Relaxed structures: NaH

In NaH, a fraction x of the Na atoms was replaced by Li. Every composition used one cell of 8 atoms with 4 of these sites, and the atoms and the lattice relaxed.

NaH (Fm-3m), relaxed in PBEsol (GPAW):
{"group": "Fm-3m", "cell": {"a": 4.778}, "sites": [["H", "4b", 0, 0, 0.5], ["Na", "4a", 0, 0, 0]]}

LiH (Fm-3m), relaxed in PBEsol (GPAW):
{"group": "Fm-3m", "cell": {"a": 4.003}, "sites": [["H", "4b", 0, 0, 0.5], ["Li", "4a", 0, 0, 0]]}
